Relaxed structures: In5GaN4As2

In In5GaN4As2, one As atom in 4 (next to 1 Ga and 3 In) was replaced by P, Ge or Sn. All runs used one cell of 24 atoms, in which the atoms and the lattice relaxed.

In5GaN4As2 (P1), relaxed in r2SCAN:
24
Lattice="-0.0254 3.7064 6.1258 0.025 3.7064 -6.1259 -9.7726 -1.8526 0.0407" pbc="T T T"
As -7.506 1.855 -5.307
In -1.09 1.853 -3.194
In -7.613 1.854 -2.72
In -4.302 3.706 -2.746
N -2.078 3.706 -2.366
N -8.782 0 -2.301
N -8.783 3.707 -2.301
N -5.421 1.853 -2.158
Ga -5.407 1.853 -0.235
Ga -5.407 5.559 -0.235
In -8.958 0.001 -0.141
In -1.947 0 -0.149
In -8.958 3.708 -0.141
In -1.948 3.707 -0.149
N -1.124 1.853 0.704
N -1.125 5.56 0.704
As -4.326 0 0.765
As -7.531 1.855 0.819
As -4.326 3.706 0.765
In -1.115 1.853 2.932
In -7.639 1.854 3.406
In -4.328 3.706 3.38
N -2.104 3.706 3.759
N -5.446 1.853 3.968

In5GaN4As2 (P1), relaxed in PBEsol:
24
Lattice="-0.0284 3.6798 6.1243 0.0294 3.6793 -6.124 -9.7603 -1.8412 0.0465" pbc="T T T"
As -7.478 1.836 -5.29
In -1.089 1.84 -3.195
In -7.604 1.839 -2.704
In -4.292 3.679 -2.74
N -2.076 3.68 -2.366
N -8.776 -0.001 -2.294
N -8.776 3.679 -2.294
N -5.416 1.84 -2.164
In -1.945 0 -0.156
Ga -5.396 1.84 -0.243
In -1.945 3.679 -0.156
Ga -5.396 5.52 -0.243
In -8.953 -0.003 -0.138
In -8.953 3.676 -0.138
N -1.123 1.839 0.707
N -1.123 5.519 0.708
As -4.314 0 0.775
As -7.507 1.836 0.834
As -4.313 3.68 0.775
In -1.118 1.84 2.929
In -7.632 1.839 3.42
In -4.321 3.679 3.384
N -2.105 3.68 3.758
N -5.444 1.84 3.96

In5GaN4As2 (started in P1), relaxed in r2SCAN+rVV10:
{"group": "Cm", "cell": {"a": 19.483, "b": 3.69, "c": 6.11, "beta": 90.53}, "sites": [["As", "2a", 0.115, 0, 0.1293], ["As", "2a", 0.279, 0.5, 0.1225], ["Ga", "2a", 0.2233, 0, 0.9579], ["In", "2a", 0.0416, 0.5, 0.9707], ["In", "2a", 0.1099, 0, 0.5514], ["In", "2a", 0.2793, 0.5, 0.549], ["In", "2a", 0.4004, 0.5, 0.9737], ["In", "2a", 0.4435, 0, 0.4774], ["N", "2a", 0.05, 0.5, 0.6181], ["N", "2a", 0.2221, 0, 0.6437], ["N", "2a", 0.3931, 0.5, 0.612], ["N", "2a", 0.4425, 0, 0.1143]]}

In5GaN4As2 (P1), relaxed in HSE06:
24
Lattice="-0.0252 3.7051 6.1112 0.0249 3.7052 -6.1112 -9.7497 -1.8521 0.0404" pbc="T T T"
As -7.496 1.854 -5.294
In -1.086 1.853 -3.186
In -7.599 1.853 -2.714
In -4.292 3.705 -2.738
N -2.072 3.705 -2.359
N -8.761 0 -2.294
N -8.761 3.705 -2.294
N -5.407 1.853 -2.16
Ga -5.395 1.852 -0.238
Ga -5.395 5.558 -0.238
In -8.935 0.001 -0.139
In -1.941 0 -0.146
In -8.935 3.706 -0.139
In -1.941 3.705 -0.146
N -1.121 1.853 0.7
N -1.121 5.558 0.7
As -4.313 0 0.765
As -7.521 1.854 0.817
As -4.314 3.705 0.765
In -1.111 1.853 2.925
In -7.624 1.853 3.398
In -4.317 3.705 3.373
N -2.097 3.705 3.752
N -5.432 1.853 3.952

In5GaN4As2 (P1), relaxed in HSE12:
24
Lattice="-0.0243 3.7098 6.0835 0.0244 3.7096 -6.0834 -9.7035 -1.8549 0.0392" pbc="T T T"
As -7.472 1.854 -5.276
In -1.079 1.855 -3.173
In -7.564 1.855 -2.709
In -4.273 3.71 -2.727
N -8.716 0 -2.286
N -8.716 3.71 -2.286
N -2.059 3.71 -2.349
N -5.379 1.855 -2.149
Ga -5.371 1.856 -0.23
Ga -5.371 5.565 -0.23
In -8.885 -0.001 -0.135
In -1.929 0 -0.141
In -8.885 3.709 -0.135
In -1.929 3.709 -0.141
N -1.118 1.855 0.696
N -1.118 5.564 0.696
As -4.296 0.001 0.76
As -7.497 1.854 0.808
As -4.296 3.71 0.76
In -1.103 1.855 2.911
In -7.588 1.855 3.375
In -4.297 3.71 3.356
N -2.083 3.71 3.735
N -5.403 1.855 3.934

P substituting for As (next to 1 Ga and 3 In) in In5GaN4As2 (P1), 1 in 4, relaxed in r2SCAN:
24
Lattice="-0.0174 3.7063 6.0998 0.017 3.7064 -6.0999 -9.7251 -1.8527 0.0279" pbc="T T T"
P -7.507 1.854 -5.316
In -1.084 1.853 -3.177
In -7.577 1.853 -2.782
In -4.287 3.717 -2.727
N -2.067 3.708 -2.355
N -8.731 0.002 -2.307
N -8.73 3.705 -2.309
N -5.402 1.853 -2.172
Ga -5.384 1.854 -0.249
Ga -5.446 5.559 -0.198
In -8.884 -0.02 -0.144
In -1.943 -0.004 -0.143
In -8.88 3.728 -0.145
In -1.923 3.711 -0.143
N -1.11 1.847 0.697
N -1.102 5.566 0.7
As -4.322 -0.003 0.762
As -7.498 1.854 0.8
As -4.311 3.71 0.756
In -1.099 1.853 2.921
In -7.592 1.854 3.369
In -4.307 3.697 3.367
N -2.086 3.705 3.742
N -5.426 1.854 3.973

P substituting for As (next to 1 Ga and 3 In) in In5GaN4As2 (P1), 1 in 4, relaxed in PBEsol:
24
Lattice="-0.0197 3.6826 6.0969 0.0196 3.6824 -6.0967 -9.7074 -1.8412 0.0318" pbc="T T T"
P -7.485 1.841 -5.303
In -1.083 1.841 -3.178
In -7.563 1.841 -2.773
In -4.275 3.694 -2.72
N -2.064 3.684 -2.355
N -8.719 0.003 -2.302
N -8.717 3.68 -2.303
N -5.393 1.841 -2.18
Ga -5.372 1.842 -0.261
Ga -5.439 5.523 -0.202
In -8.873 -0.018 -0.143
In -1.939 -0.005 -0.15
In -8.868 3.701 -0.145
In -1.919 3.687 -0.149
N -1.109 1.835 0.7
N -1.1 5.529 0.703
As -4.309 -0.003 0.772
As -7.47 1.841 0.814
As -4.298 3.686 0.766
In -1.1 1.841 2.917
In -7.581 1.842 3.381
In -4.297 3.671 3.371
N -2.085 3.681 3.74
N -5.421 1.842 3.969

P substituting for As (next to 1 Ga and 3 In) in In5GaN4As2 (P1), 1 in 4, relaxed in r2SCAN+rVV10:
24
Lattice="-0.0194 3.6921 6.0831 0.019 3.6922 -6.0832 -9.692 -1.8455 0.0312" pbc="T T T"
P -7.479 1.847 -5.296
In -1.081 1.846 -3.171
In -7.55 1.846 -2.769
In -4.271 3.703 -2.717
N -8.702 0.002 -2.3
N -8.701 3.691 -2.301
N -2.059 3.694 -2.35
N -5.383 1.846 -2.166
Ga -5.365 1.847 -0.247
Ga -5.427 5.538 -0.195
In -8.855 -0.019 -0.142
In -1.935 -0.005 -0.146
In -8.85 3.713 -0.143
In -1.915 3.697 -0.145
N -1.108 1.84 0.696
N -1.1 5.544 0.7
As -4.305 -0.003 0.765
As -7.47 1.846 0.804
As -4.294 3.696 0.759
In -1.098 1.846 2.91
In -7.567 1.847 3.366
In -4.293 3.682 3.36
N -2.08 3.691 3.731
N -5.41 1.847 3.963

P substituting for As (next to 1 Ga and 3 In) in In5GaN4As2 (P1), 1 in 4, relaxed in HSE06:
24
Lattice="-0.0171 3.7117 6.0779 0.0173 3.7116 -6.0778 -9.6912 -1.856 0.0279" pbc="T T T"
P -7.494 1.856 -5.299
In -1.078 1.856 -3.166
In -7.554 1.855 -2.775
In -4.272 3.722 -2.717
N -8.698 0.001 -2.298
N -8.697 3.71 -2.299
N -2.056 3.713 -2.345
N -5.38 1.855 -2.17
Ga -5.363 1.857 -0.248
Ga -5.427 5.567 -0.197
In -8.848 -0.021 -0.14
In -1.933 -0.005 -0.137
In -8.844 3.731 -0.14
In -1.913 3.716 -0.137
N -1.107 1.85 0.693
N -1.099 5.574 0.696
As -4.308 -0.004 0.76
As -7.483 1.855 0.794
As -4.295 3.716 0.754
In -1.093 1.856 2.91
In -7.569 1.856 3.354
In -4.292 3.702 3.355
N -2.076 3.71 3.73
N -5.405 1.856 3.953

P substituting for As (next to 1 Ga and 3 In) in In5GaN4As2 (P1), 1 in 4, relaxed in HSE12:
24
Lattice="-0.0175 3.7019 6.062 0.0177 3.7017 -6.0619 -9.6655 -1.8511 0.0285" pbc="T T T"
P -7.475 1.85 -5.285
In -1.075 1.851 -3.157
In -7.534 1.85 -2.767
In -4.26 3.712 -2.71
N -8.674 0.001 -2.292
N -8.673 3.7 -2.293
N -2.05 3.704 -2.338
N -5.366 1.851 -2.164
Ga -5.35 1.852 -0.247
Ga -5.412 5.552 -0.196
In -8.825 -0.021 -0.14
In -1.928 -0.005 -0.136
In -8.821 3.721 -0.14
In -1.908 3.706 -0.135
N -1.103 1.845 0.691
N -1.095 5.559 0.695
As -4.295 -0.003 0.759
As -7.464 1.85 0.793
As -4.284 3.705 0.753
In -1.09 1.851 2.903
In -7.548 1.851 3.345
In -4.281 3.692 3.346
N -2.071 3.7 3.721
N -5.391 1.851 3.943

Ge substituting for As (next to 1 Ga and 3 In) in In5GaN4As2 (P1), 1 in 4, relaxed in r2SCAN:
24
Lattice="-0.0355 3.6279 6.174 0.0353 3.6278 -6.1739 -9.8777 -1.8136 0.0567" pbc="T T T"
Ge -7.457 1.805 -5.271
In -1.096 1.811 -3.223
In -4.336 3.615 -2.773
In -7.693 1.814 -2.723
N -2.11 3.627 -2.382
N -8.9 -0.008 -2.288
N -8.903 3.636 -2.292
N -5.473 1.815 -2.128
Ga -5.473 5.437 -0.282
In -2.002 0.005 -0.153
Ga -5.453 1.818 -0.212
In -1.974 3.624 -0.166
In -9.083 -0.084 -0.134
In -9.095 3.712 -0.14
N -1.127 1.818 0.72
N -1.138 5.439 0.718
As -4.363 -0.016 0.785
As -7.609 1.821 0.83
As -4.341 3.644 0.778
In -1.136 1.817 2.951
In -7.72 1.814 3.445
In -4.375 3.642 3.395
N -2.152 3.629 3.8
N -5.507 1.814 3.969

Ge substituting for As (next to 1 Ga and 3 In) in In5GaN4As2 (P1), 1 in 4, relaxed in PBEsol:
24
Lattice="-0.0404 3.6119 6.166 0.0398 3.6111 -6.1656 -9.8428 -1.8049 0.0643" pbc="T T T"
Ge -7.406 1.795 -5.238
In -1.091 1.803 -3.22
In -4.316 3.596 -2.765
In -7.67 1.807 -2.696
N -2.101 3.61 -2.378
N -8.871 -0.009 -2.276
N -8.874 3.621 -2.281
N -5.454 1.807 -2.125
Ga -5.452 5.41 -0.297
In -1.997 0.006 -0.155
Ga -5.433 1.811 -0.209
In -1.962 3.607 -0.169
In -9.049 -0.096 -0.123
In -9.065 3.709 -0.131
N -1.125 1.809 0.724
N -1.138 5.416 0.722
As -4.351 -0.023 0.794
As -7.582 1.816 0.836
As -4.322 3.632 0.786
In -1.137 1.81 2.945
In -7.7 1.807 3.443
In -4.361 3.629 3.394
N -2.149 3.614 3.795
N -5.492 1.806 3.95

Ge substituting for As (next to 1 Ga and 3 In) in In5GaN4As2 (P1), 1 in 4, relaxed in r2SCAN+rVV10:
24
Lattice="-0.0393 3.6129 6.1553 0.0389 3.6124 -6.1551 -9.8428 -1.8059 0.0627" pbc="T T T"
Ge -7.422 1.796 -5.243
In -1.09 1.803 -3.216
In -4.319 3.599 -2.762
In -7.665 1.807 -2.704
N -2.101 3.612 -2.376
N -8.87 -0.008 -2.276
N -8.872 3.621 -2.281
N -5.454 1.807 -2.118
Ga -5.454 5.413 -0.28
In -1.996 0.005 -0.154
Ga -5.434 1.811 -0.204
In -1.964 3.609 -0.169
In -9.049 -0.088 -0.126
In -9.064 3.701 -0.134
N -1.123 1.81 0.72
N -1.135 5.417 0.718
As -4.347 -0.018 0.789
As -7.583 1.815 0.834
As -4.321 3.63 0.781
In -1.135 1.81 2.939
In -7.695 1.807 3.439
In -4.362 3.628 3.387
N -2.148 3.615 3.788
N -5.491 1.807 3.956

Ge substituting for As (next to 1 Ga and 3 In) in In5GaN4As2 (P1), 1 in 4, relaxed in HSE06:
24
Lattice="-0.0368 3.6172 6.166 0.0367 3.6171 -6.166 -9.8702 -1.8084 0.0589" pbc="T T T"
Ge -7.44 1.798 -5.253
In -1.097 1.806 -3.218
In -4.333 3.603 -2.769
In -7.694 1.809 -2.708
N -2.109 3.616 -2.378
N -8.896 -0.009 -2.28
N -8.898 3.626 -2.284
N -5.469 1.809 -2.131
Ga -5.461 5.421 -0.291
In -2.001 0.005 -0.153
Ga -5.445 1.813 -0.217
In -1.972 3.613 -0.165
In -9.079 -0.087 -0.132
In -9.093 3.704 -0.139
N -1.122 1.812 0.718
N -1.134 5.423 0.716
As -4.355 -0.017 0.788
As -7.603 1.817 0.834
As -4.331 3.633 0.78
In -1.138 1.811 2.947
In -7.72 1.809 3.446
In -4.374 3.632 3.391
N -2.153 3.619 3.795
N -5.505 1.809 3.955

Ge substituting for As (next to 1 Ga and 3 In) in In5GaN4As2 (P1), 1 in 4, relaxed in HSE12:
24
Lattice="-0.0371 3.6066 6.1513 0.037 3.6067 -6.1513 -9.8482 -1.8032 0.0595" pbc="T T T"
Ge -7.423 1.792 -5.24
In -1.094 1.801 -3.211
In -4.324 3.593 -2.763
In -7.676 1.803 -2.701
N -2.105 3.606 -2.372
N -8.876 -0.01 -2.273
N -8.879 3.616 -2.278
N -5.457 1.804 -2.125
Ga -5.448 5.405 -0.29
In -1.997 0.005 -0.152
Ga -5.433 1.808 -0.216
In -1.968 3.602 -0.165
In -9.059 -0.086 -0.132
In -9.074 3.693 -0.139
N -1.119 1.806 0.716
N -1.131 5.408 0.714
As -4.343 -0.016 0.787
As -7.587 1.812 0.833
As -4.32 3.623 0.779
In -1.136 1.806 2.94
In -7.702 1.803 3.438
In -4.365 3.621 3.383
N -2.149 3.608 3.787
N -5.494 1.803 3.947

Sn substituting for As (next to 1 Ga and 3 In) in In5GaN4As2 (P1), 1 in 4, relaxed in r2SCAN:
24
Lattice="-0.0576 3.635 6.2151 0.058 3.6337 -6.2143 -9.9771 -1.8178 0.0921" pbc="T T T"
Sn -7.429 1.799 -5.213
In -1.107 1.813 -3.246
In -4.362 3.599 -2.8
In -7.782 1.818 -2.56
N -2.126 3.631 -2.396
N -9.007 -0.02 -2.259
N -9.012 3.653 -2.262
N -5.497 1.818 -2.087
Ga -5.406 5.447 -0.363
In -2.021 0.014 -0.155
Ga -5.49 1.82 -0.168
In -2.01 3.622 -0.172
In -9.23 -0.078 -0.106
In -9.256 3.712 -0.114
N -1.158 1.83 0.736
N -1.188 5.44 0.728
As -4.379 -0.02 0.79
As -7.701 1.828 0.845
As -4.366 3.651 0.788
In -1.174 1.823 2.972
In -4.422 3.671 3.413
In -7.825 1.817 3.493
N -2.192 3.64 3.83
N -5.547 1.817 3.94

Sn substituting for As (next to 1 Ga and 3 In) in In5GaN4As2 (P1), 1 in 4, relaxed in PBEsol:
24
Lattice="-0.0634 3.6195 6.2084 0.0656 3.6153 -6.206 -9.9321 -1.8117 0.1027" pbc="T T T"
Sn -7.348 1.774 -5.165
In -1.1 1.804 -3.242
In -4.336 3.576 -2.79
In -7.754 1.808 -2.519
N -2.113 3.613 -2.392
N -8.967 -0.027 -2.241
N -8.972 3.638 -2.248
N -5.475 1.81 -2.08
Ga -5.376 5.418 -0.386
In -2.018 0.016 -0.159
Ga -5.466 1.812 -0.16
In -1.989 3.604 -0.175
In -9.179 -0.109 -0.088
In -9.214 3.718 -0.101
N -1.152 1.818 0.74
N -1.186 5.418 0.733
As -4.368 -0.03 0.801
As -7.671 1.821 0.849
As -4.34 3.64 0.796
In -1.177 1.815 2.966
In -4.406 3.661 3.412
In -7.796 1.808 3.489
N -2.189 3.624 3.826
N -5.53 1.81 3.914

Sn substituting for As (next to 1 Ga and 3 In) in In5GaN4As2 (P1), 1 in 4, relaxed in r2SCAN+rVV10:
24
Lattice="-0.0612 3.6207 6.1938 0.0644 3.6191 -6.1928 -9.9417 -1.8144 0.1001" pbc="T T T"
Sn -7.388 1.786 -5.18
In -1.099 1.805 -3.238
In -4.342 3.58 -2.788
In -7.75 1.808 -2.534
N -2.114 3.616 -2.388
N -8.973 -0.026 -2.245
N -8.977 3.636 -2.248
N -5.477 1.809 -2.073
Ga -5.386 5.424 -0.362
In -2.015 0.015 -0.155
Ga -5.47 1.811 -0.156
In -2.001 3.607 -0.173
In -9.196 -0.091 -0.097
In -9.223 3.703 -0.103
N -1.155 1.823 0.736
N -1.186 5.418 0.728
As -4.362 -0.025 0.794
As -7.676 1.817 0.847
As -4.347 3.637 0.791
In -1.172 1.815 2.959
In -4.408 3.657 3.404
In -7.796 1.805 3.486
N -2.186 3.625 3.818
N -5.531 1.808 3.922

Sn substituting for As (next to 1 Ga and 3 In) in In5GaN4As2 (P1), 1 in 4, relaxed in HSE06:
24
Lattice="-0.0584 3.6244 6.2064 0.0594 3.6223 -6.2052 -9.9675 -1.8131 0.0937" pbc="T T T"
Sn -7.409 1.79 -5.198
In -1.109 1.808 -3.24
In -4.359 3.588 -2.794
In -7.784 1.812 -2.553
N -2.125 3.62 -2.391
N -9.005 3.642 -2.252
N -9.001 -0.022 -2.249
N -5.493 1.813 -2.091
Ga -5.397 5.431 -0.37
In -2.019 0.014 -0.155
Ga -5.483 1.815 -0.175
In -2.005 3.611 -0.169
In -9.22 -0.084 -0.104
In -9.247 3.702 -0.11
N -1.151 1.823 0.732
N -1.181 5.425 0.725
As -4.369 -0.02 0.794
As -4.354 3.641 0.79
As -7.692 1.82 0.85
In -1.176 1.817 2.968
In -4.421 3.66 3.409
In -7.824 1.811 3.494
N -2.193 3.629 3.825
N -5.546 1.812 3.928

Sn substituting for As (next to 1 Ga and 3 In) in In5GaN4As2 (P1), 1 in 4, relaxed in HSE12:
24
Lattice="-0.0587 3.6137 6.1908 0.0587 3.6132 -6.1905 -9.9445 -1.8067 0.0936" pbc="T T T"
Sn -7.398 1.788 -5.189
In -1.105 1.803 -3.233
In -4.351 3.578 -2.789
In -7.763 1.808 -2.551
N -2.121 3.61 -2.385
N -8.98 -0.02 -2.244
N -8.985 3.633 -2.249
N -5.481 1.807 -2.085
Ga -5.386 5.415 -0.365
In -2.015 0.015 -0.155
Ga -5.472 1.81 -0.174
In -2.002 3.601 -0.17
In -9.2 -0.077 -0.105
In -9.228 3.693 -0.114
N -1.148 1.819 0.73
N -1.179 5.411 0.722
As -4.358 -0.019 0.792
As -7.676 1.821 0.85
As -4.343 3.629 0.79
In -1.173 1.811 2.96
In -4.411 3.648 3.401
In -7.805 1.806 3.486
N -2.187 3.618 3.816
N -5.534 1.806 3.921
